Relaxed structures: Pb2Sn2SeTe3

One point defect at a time was put into Pb2Sn2SeTe3: Te vacancy (site 1 of 3); Se-on-Te antisite (site 1 of 3); Te vacancy (site 2 of 3). The perfect cell has 32 atoms. Its lattice was held, and the atoms relaxed.

A neutral Te vacancy (site 1 of 3) in Pb2Sn2SeTe3 (P1), 32-atom cell, relaxed in PBEsol:
31
Lattice="-6.053 -2.2215 -7.5727 7.3779 -6.6613 0.0155 -8.7053 -2.222 7.5419" pbc="T T T"
Pb -0.55 -6.698 -6.673
Te -2.625 -4.416 -5.752
Sn -4.699 -2.223 -4.864
Sn -4.698 -6.649 -4.834
Te 0.667 -6.758 -3.701
Te -6.643 -4.436 -3.749
Pb -1.356 -4.448 -2.84
Pb -1.445 -9.078 -2.641
Te -3.485 -6.663 -1.917
Te -3.493 -2.217 -1.911
Sn -5.479 -8.841 -0.884
Sn 1.942 -6.67 -0.869
Sn -5.421 -4.438 -0.856
Se -7.234 -6.77 -0.023
Se -14.68 -4.451 -0.01
Se 0.121 -4.37 -0.014
Se -7.273 -2.211 0.084
Pb -9.317 -4.43 0.604
Pb -1.939 -6.593 0.887
Pb -1.906 -2.228 0.89
Te -3.927 -8.914 1.864
Te 3.402 -6.677 1.984
Te -3.993 -4.438 1.965
Sn -6.128 -2.166 2.672
Sn -6.06 -6.728 2.775
Te -8.011 -4.458 3.646
Te -0.676 -6.554 3.821
Pb -2.637 -8.882 4.802
Pb -2.765 -4.225 4.941
Te -4.801 -6.658 5.638
Sn -6.855 -4.516 6.608

A neutral Se-on-Te antisite (site 1 of 3) in Pb2Sn2SeTe3 (P1), 32-atom cell, relaxed in PBEsol:
32
Lattice="-6.053 -2.2215 -7.5727 7.3779 -6.6613 0.0155 -8.7053 -2.222 7.5419" pbc="T T T"
Pb -0.584 -6.642 -6.713
Te -2.624 -4.469 -5.663
Sn -4.746 -6.639 -4.883
Sn -4.74 -2.212 -4.858
Te -6.641 -4.473 -3.752
Te 0.696 -6.742 -3.721
Pb -1.365 -4.416 -2.782
Pb -1.44 -8.925 -2.748
Te -3.487 -6.675 -1.896
Se -10.877 -4.479 -1.897
Te -3.497 -2.245 -1.889
Sn -5.458 -8.883 -0.925
Sn 1.867 -6.632 -0.877
Sn -5.498 -4.405 -0.886
Se -7.238 -6.757 0.018
Se -14.644 -4.483 0.013
Se 0.125 -4.443 0.033
Se -7.248 -2.252 0.104
Pb -9.352 -4.41 0.737
Pb -1.901 -6.608 0.846
Pb -1.902 -2.2 0.849
Te -3.94 -8.922 1.906
Te 3.428 -6.696 1.943
Te -3.969 -4.476 1.927
Sn -6.086 -6.666 2.681
Sn -6.068 -2.182 2.764
Te -7.985 -4.475 3.731
Te -0.627 -6.64 3.829
Pb -2.696 -8.858 4.78
Pb -2.79 -4.342 4.82
Te -4.82 -6.695 5.656
Sn -6.733 -4.297 6.578

A neutral Te vacancy (site 2 of 3) in Pb2Sn2SeTe3 (P1), 32-atom cell, relaxed in PBEsol:
31
Lattice="-6.053 -2.2215 -7.5727 7.3779 -6.6613 0.0155 -8.7053 -2.222 7.5419" pbc="T T T"
Se -6.024 -2.289 -7.519
Pb -0.597 -6.666 -6.728
Te -2.664 -4.448 -5.668
Sn -4.734 -6.669 -4.828
Sn -4.702 -2.215 -4.768
Te 0.761 -6.565 -3.84
Te -6.64 -4.431 -3.646
Pb -1.341 -8.817 -2.786
Pb -1.373 -4.434 -2.738
Te -10.869 -4.454 -2.008
Te -3.559 -6.638 -1.885
Te -3.543 -2.244 -1.831
Sn -5.454 -8.959 -0.91
Sn 1.868 -6.638 -0.882
Sn -5.446 -4.456 -0.657
Se -7.353 -6.679 -0.076
Se -0.028 -8.766 0.044
Se 0.071 -4.436 0.036
Pb -9.312 -4.446 0.805
Pb -1.94 -6.605 0.886
Pb -1.866 -2.226 0.957
Te -4.001 -8.88 1.882
Te 3.371 -6.672 1.9
Sn -5.979 -6.544 2.646
Sn -5.973 -2.381 2.576
Te -0.548 -6.786 3.733
Te -8.008 -4.446 3.739
Pb -2.696 -8.908 4.824
Pb -2.58 -4.499 4.817
Te -4.843 -6.638 5.568
Sn -6.802 -4.42 6.642
